Relaxed structures: HfTa2Pt2S10

Biaxial strain was applied to HfTa2Pt2S10 in the (001) plane. Positive strain is tensile. Indices refer to the conventional cell of the ordered crystal (C2/m). The atoms and the rest of the lattice relaxed, so that the only stress is the imposed one.

HfTa2Pt2S10 (C2/m), relaxed in rev-vdW-DF2 (VASP):
{"group": "C2/m", "cell": {"a": 12.991, "b": 3.481, "c": 13.247, "beta": 93.66}, "sites": [["Hf", "2c", 0, 0, 0.5], ["Pt", "4i", 0.1971, 0, 0.0998], ["S", "4i", 0.0359, 0, 0.1827], ["S", "4i", 0.0765, 0.5, 0.6244], ["S", "4i", 0.1454, 0.5, 0.9846], ["S", "4i", 0.1737, 0, 0.4198], ["S", "4i", 0.244, 0, 0.7856], ["Ta", "4i", 0.0929, 0.5, 0.3102]]}

HfTa2Pt2S10 (C2/m), +1.5% biaxial strain in the (001) plane, relaxed in r2SCAN+D3(BJ) (VASP):
{"group": "C2/m", "cell": {"a": 13.242, "b": 3.532, "c": 13.079, "beta": 93.67}, "sites": [["Hf", "2c", 0, 0, 0.5], ["Pt", "4i", 0.1975, 0, 0.0991], ["S", "4i", 0.0394, 0, 0.181], ["S", "4i", 0.0716, 0.5, 0.6252], ["S", "4i", 0.1485, 0.5, 0.9846], ["S", "4i", 0.1697, 0, 0.4192], ["S", "4i", 0.2465, 0, 0.7872], ["Ta", "4i", 0.0939, 0.5, 0.3083]]}

HfTa2Pt2S10 (C2/m), +1.5% biaxial strain in the (001) plane, relaxed in rev-vdW-DF2 (VASP):
{"group": "C2/m", "cell": {"a": 13.183, "b": 3.533, "c": 13.073, "beta": 94.04}, "sites": [["Hf", "2c", 0, 0, 0.5], ["Pt", "4i", 0.1969, 0, 0.0996], ["S", "4i", 0.0373, 0, 0.1812], ["S", "4i", 0.0747, 0.5, 0.6257], ["S", "4i", 0.1472, 0.5, 0.9835], ["S", "4i", 0.1717, 0, 0.4206], ["S", "4i", 0.2462, 0, 0.7852], ["Ta", "4i", 0.0927, 0.5, 0.3098]]}

HfTa2Pt2S10 (C2/m), +3% biaxial strain in the (001) plane, relaxed in r2SCAN+D3(BJ) (VASP):
{"group": "C2/m", "cell": {"a": 13.436, "b": 3.584, "c": 12.882, "beta": 94.31}, "sites": [["Hf", "2c", 0, 0, 0.5], ["Pt", "4i", 0.1972, 0, 0.0987], ["S", "4i", 0.0407, 0, 0.1789], ["S", "4i", 0.0699, 0.5, 0.6272], ["S", "4i", 0.1503, 0.5, 0.9829], ["S", "4i", 0.1675, 0, 0.4206], ["S", "4i", 0.2488, 0, 0.7863], ["Ta", "4i", 0.0936, 0.5, 0.3078]]}

HfTa2Pt2S10 (C2/m), +3% biaxial strain in the (001) plane, relaxed in rev-vdW-DF2 (VASP):
{"group": "C2/m", "cell": {"a": 13.377, "b": 3.585, "c": 12.884, "beta": 94.57}, "sites": [["Hf", "2c", 0, 0, 0.5], ["Pt", "4i", 0.1966, 0, 0.0992], ["S", "4i", 0.0387, 0, 0.1792], ["S", "4i", 0.0729, 0.5, 0.6275], ["S", "4i", 0.149, 0.5, 0.9821], ["S", "4i", 0.1695, 0, 0.4217], ["S", "4i", 0.2485, 0, 0.7845], ["Ta", "4i", 0.0925, 0.5, 0.3094]]}

HfTa2Pt2S10 (C2/m), +4.5% biaxial strain in the (001) plane, relaxed in r2SCAN+D3(BJ) (VASP):
{"group": "C2/m", "cell": {"a": 13.629, "b": 3.636, "c": 12.666, "beta": 95.12}, "sites": [["Hf", "2c", 0, 0, 0.5], ["Pt", "4i", 0.1968, 0, 0.0983], ["S", "4i", 0.042, 0, 0.1763], ["S", "4i", 0.0683, 0.5, 0.6297], ["S", "4i", 0.152, 0.5, 0.9808], ["S", "4i", 0.1653, 0, 0.4224], ["S", "4i", 0.2489, 0.5, 0.215], ["Ta", "4i", 0.0934, 0.5, 0.3074]]}

HfTa2Pt2S10 (C2/m), +4.5% biaxial strain in the (001) plane, relaxed in rev-vdW-DF2 (VASP):
{"group": "C2/m", "cell": {"a": 13.569, "b": 3.637, "c": 12.68, "beta": 95.24}, "sites": [["Hf", "2c", 0, 0, 0.5], ["Pt", "4i", 0.1963, 0, 0.0989], ["S", "4i", 0.04, 0, 0.1769], ["S", "4i", 0.0712, 0.5, 0.6297], ["S", "4i", 0.1508, 0.5, 0.9802], ["S", "4i", 0.1673, 0, 0.4232], ["S", "4i", 0.2493, 0.5, 0.2165], ["Ta", "4i", 0.0923, 0.5, 0.3089]]}

HfTa2Pt2S10 (C2/m), +4.5% biaxial strain in the (001) plane, other dimensions held, relaxed in r2SCAN+D3(BJ) (VASP):
{"group": "C2/m", "cell": {"a": 13.637, "b": 3.636, "c": 13.261, "beta": 93.35}, "sites": [["Hf", "2c", 0, 0, 0.5], ["Pt", "4i", 0.1981, 0, 0.0989], ["S", "4i", 0.0463, 0, 0.1848], ["S", "4i", 0.0655, 0.5, 0.6238], ["S", "4i", 0.1531, 0.5, 0.9873], ["S", "4i", 0.1658, 0, 0.419], ["S", "4i", 0.2489, 0.5, 0.2102], ["Ta", "4i", 0.0959, 0.5, 0.3097]]}

HfTa2Pt2S10 (C2/m), +4.5% biaxial strain in the (001) plane, other dimensions held, relaxed in rev-vdW-DF2 (VASP):
{"group": "C2/m", "cell": {"a": 13.576, "b": 3.637, "c": 13.25, "beta": 93.81}, "sites": [["Hf", "2c", 0, 0, 0.5], ["Pt", "4i", 0.1975, 0, 0.0993], ["S", "4i", 0.0444, 0, 0.1849], ["S", "4i", 0.0685, 0.5, 0.6244], ["S", "4i", 0.1519, 0.5, 0.9862], ["S", "4i", 0.1677, 0, 0.4205], ["S", "4i", 0.2489, 0.5, 0.2121], ["Ta", "4i", 0.0947, 0.5, 0.3114]]}
